Tetragonal Zr2FeNi9 from first principles

The starting structure is a calculated one from the Alexandria database (agm005866062).

The geometry is from r2SCAN (our DFT code, 500 eV cutoff) under symmetry constraints. Values from the hybrid HSE06 (our DFT code), PBEsol (our DFT code) and the machine-learned potential MACE-MPA-0 follow a separate relaxation.

Computing times, on virtual CPUs of a shared AMD EPYC server
Method | k-points | One run
r2SCAN (our DFT code) | 8×8×3 | 1.9 min on 1 CPU
r2SCAN (GPAW) | 8×8×3 | not given
PBEsol (our DFT code) | 8×8×3 | 75 s on 1 CPU
r2SCAN+rVV10 (our DFT code) | 8×8×3 | 74 s on 1 CPU
HISS (our DFT code) | 8×8×3 | 3.8 min on 12 CPUs
HSE06 (our DFT code) | 8×8×3 | 83 s on 12 CPUs
MACE-MPA-0 | n/a | under 1 s on 1 CPU
PBEsol+DMFT (w2dynamics) | 10×10×4 | not given
One run is the wall time to compute the 12-atom cell from scratch, at fixed geometry with those k-points, plus any analysis of its bands, orbitals and charges, which differs between methods. DMFT's k-points and times are for primitive cells, which can have fewer atoms, and one run covers its bands and all the iterations of its loop.

HSE06 tends to make a metal's bands too wide and its moments too large, so a GGA is often nearer to measurement. The density of states is a broadened average over interpolated bands, and can be 20% or more from the value at the Fermi level itself. Bulk Zr2FeNi9 was computed with parallel spins. At its relaxed geometry under PBEsol, one antiparallel start ends within 15 meV per magnetic atom, so the true order is left open.

Property | r2SCAN | HSE06 | PBEsol | MACE-MPA-0
Formation energy (eV/atom) | −0.293 | −0.328 | −0.316 | −0.286
Spin moment per atom (μB) | 0.44 | 0.50 | 0.40 | n/a
Volume per atom (Å³) | 12.18 | 12.27 | 11.97 | 12.62
Bulk modulus (GPa) | n/a | n/a | n/a | 188
Density of states within 0.4 eV of E_F (states/eV per atom) | 0.35 | 0.21 | 0.53 | n/a
Highest phonon at Γ (cm⁻¹) | n/a | n/a | 275 | 250

It has no band gap in r2SCAN, and the states at the Fermi level are mainly Ni d. It has none in HISS or HSE06 either. Dynamical mean-field theory (PBEsol+DMFT in w2dynamics; U = 6.6 eV and J = 0.82 eV on Fe d; U = 8.5 eV and J = 0.93 eV on Ni d) describes the paramagnet at 600 K. Such results depend on U and J. The paramagnet is a bad metal, in which d electrons of Fe scatter too strongly to form quasiparticles, so it has no mass enhancement. It has unscreened d moments of up to 2.7 μB.

At 0 K, PBEsol finds no imaginary vibration at the zone centre.

The crystal is tetragonal (P4/mmm). Its primitive cell in POSCAR format:
Zr2FeNi9
1.0
3.6694 0 0
0 3.6694 0
0 0 10.8528
Fe Ni Zr
1 9 2
Direct
0 0 0
0.5 0.5 0
0 0.5 0.5
0.5 0 0.5
0.5 0.5 0.3282
0.5 0.5 0.6718
0 0.5 0.1522
0 0.5 0.8478
0.5 0 0.1522
0.5 0 0.8478
0 0 0.3256
0 0 0.6744